Relaxed structures: Ru5Ir

A uniaxial stress strained Ru5Ir along [11-20]. Positive strain is tensile. Indices refer to the conventional cell of the ordered crystal (R32). On the hexagonal axes of the simpler crystal in which Ru and Ir aren't told apart, [11-20] is of the type <10-10>. The atoms and the rest of the lattice relaxed, so that the only stress is the imposed one.

Ru5Ir (R32), relaxed in vdW-DF-C09 (SIESTA):
{"group": "R32", "cell": {"a": 4.682, "c": 12.826}, "sites": [["Ir", "3a", 0, 0, 0], ["Ru", "6c", 0, 0, 0.3335], ["Ru", "9e", 0, 0.6673, 0.5]]}

Ru5Ir (R32), -1% uniaxial strain along [11-20], relaxed in r2SCAN (VASP):
{"group": "C2", "cell": {"a": 8.165, "b": 4.652, "c": 5.083, "beta": 122.37}, "sites": [["Ir", "2a", 0, 0.9994, 0], ["Ru", "2b", 0, 0.8334, 0.5], ["Ru", "4c", 0.1664, 0.3342, 0.5], ["Ru", "4c", 0.1665, 0.4994, 0.9993]]}

Ru5Ir (R32), -1% uniaxial strain along [11-20], relaxed in PBEsol (VASP):
{"group": "C2", "cell": {"a": 8.115, "b": 4.626, "c": 5.057, "beta": 122.34}, "sites": [["Ir", "2a", 0, 0.9994, 0], ["Ru", "2b", 0, 0.8334, 0.5], ["Ru", "4c", 0.1664, 0.3342, 0.5], ["Ru", "4c", 0.1665, 0.4994, 0.9994]]}

Ru5Ir (R32), -1% uniaxial strain along [11-20], relaxed in vdW-DF-C09 (SIESTA):
{"group": "C2", "cell": {"a": 8.132, "b": 4.637, "c": 5.069, "beta": 122.32}, "sites": [["Ir", "2a", 0, 0.9994, 0], ["Ru", "2b", 0, 0.8333, 0.5], ["Ru", "4c", 0.1664, 0.3342, 0.5], ["Ru", "4c", 0.1666, 0.4994, 0.9996]]}

Ru5Ir (R32), -2% uniaxial strain along [11-20], relaxed in r2SCAN (VASP):
{"group": "C2", "cell": {"a": 8.19, "b": 4.605, "c": 5.095, "beta": 122.39}, "sites": [["Ir", "2a", 0, 0.9988, 0], ["Ru", "2b", 0, 0.834, 0.5], ["Ru", "4c", 0.1664, 0.3347, 0.5], ["Ru", "4c", 0.1666, 0.4989, 0.9993]]}

Ru5Ir (R32), -2% uniaxial strain along [11-20], relaxed in PBEsol (VASP):
{"group": "C2", "cell": {"a": 8.139, "b": 4.579, "c": 5.068, "beta": 122.36}, "sites": [["Ir", "2a", 0, 0.9988, 0], ["Ru", "2b", 0, 0.834, 0.5], ["Ru", "4c", 0.1664, 0.3348, 0.5], ["Ru", "4c", 0.1666, 0.4989, 0.9994]]}

Ru5Ir (R32), -2% uniaxial strain along [11-20], relaxed in vdW-DF-C09 (SIESTA):
{"group": "C2", "cell": {"a": 8.157, "b": 4.59, "c": 5.081, "beta": 122.34}, "sites": [["Ir", "2a", 0, 0.9987, 0], ["Ru", "2b", 0, 0.8341, 0.5], ["Ru", "4c", 0.1664, 0.3348, 0.5], ["Ru", "4c", 0.1666, 0.4988, 0.9996]]}

Ru5Ir (R32), -3% uniaxial strain along [11-20], relaxed in r2SCAN (VASP):
{"group": "C2", "cell": {"a": 8.217, "b": 4.558, "c": 5.107, "beta": 122.43}, "sites": [["Ir", "2a", 0, 0.9982, 0], ["Ru", "2b", 0, 0.8346, 0.5], ["Ru", "4c", 0.1664, 0.3353, 0.5], ["Ru", "4c", 0.1667, 0.4983, 0.9993]]}

Ru5Ir (R32), -3% uniaxial strain along [11-20], relaxed in PBEsol (VASP):
{"group": "C2", "cell": {"a": 8.167, "b": 4.532, "c": 5.08, "beta": 122.4}, "sites": [["Ir", "2a", 0, 0.9982, 0], ["Ru", "2b", 0, 0.8346, 0.5], ["Ru", "4c", 0.1664, 0.3353, 0.5], ["Ru", "4c", 0.1667, 0.4983, 0.9993]]}

Ru5Ir (R32), -3% uniaxial strain along [11-20], relaxed in vdW-DF-C09 (SIESTA):
{"group": "C2", "cell": {"a": 8.185, "b": 4.543, "c": 5.093, "beta": 122.38}, "sites": [["Ir", "2a", 0, 0.9981, 0], ["Ru", "2b", 0, 0.8347, 0.5], ["Ru", "4c", 0.1664, 0.3354, 0.5], ["Ru", "4c", 0.1667, 0.4982, 0.9995]]}

Ru5Ir (R32), -3% uniaxial strain along [11-20], other dimensions held, relaxed in r2SCAN (VASP):
{"group": "C2", "cell": {"a": 8.139, "b": 4.558, "c": 5.073, "beta": 122.33}, "sites": [["Ir", "2a", 0, 0.9985, 0], ["Ru", "2b", 0, 0.8342, 0.5], ["Ru", "4c", 0.1664, 0.335, 0.5], ["Ru", "4c", 0.1667, 0.4986, 0.9993]]}

Ru5Ir (R32), -3% uniaxial strain along [11-20], other dimensions held, relaxed in PBEsol (VASP):
{"group": "C2", "cell": {"a": 8.093, "b": 4.532, "c": 5.045, "beta": 122.33}, "sites": [["Ir", "2a", 0, 0.9985, 0], ["Ru", "2b", 0, 0.8342, 0.5], ["Ru", "4c", 0.1664, 0.3351, 0.5], ["Ru", "4c", 0.1667, 0.4986, 0.9994]]}

Ru5Ir (R32), -3% uniaxial strain along [11-20], other dimensions held, relaxed in vdW-DF-C09 (SIESTA):
{"group": "C2", "cell": {"a": 8.112, "b": 4.543, "c": 5.057, "beta": 122.32}, "sites": [["Ir", "2a", 0, 0.9984, 0], ["Ru", "2b", 0, 0.8343, 0.5], ["Ru", "4c", 0.1664, 0.3351, 0.5], ["Ru", "4c", 0.1667, 0.4985, 0.9996]]}
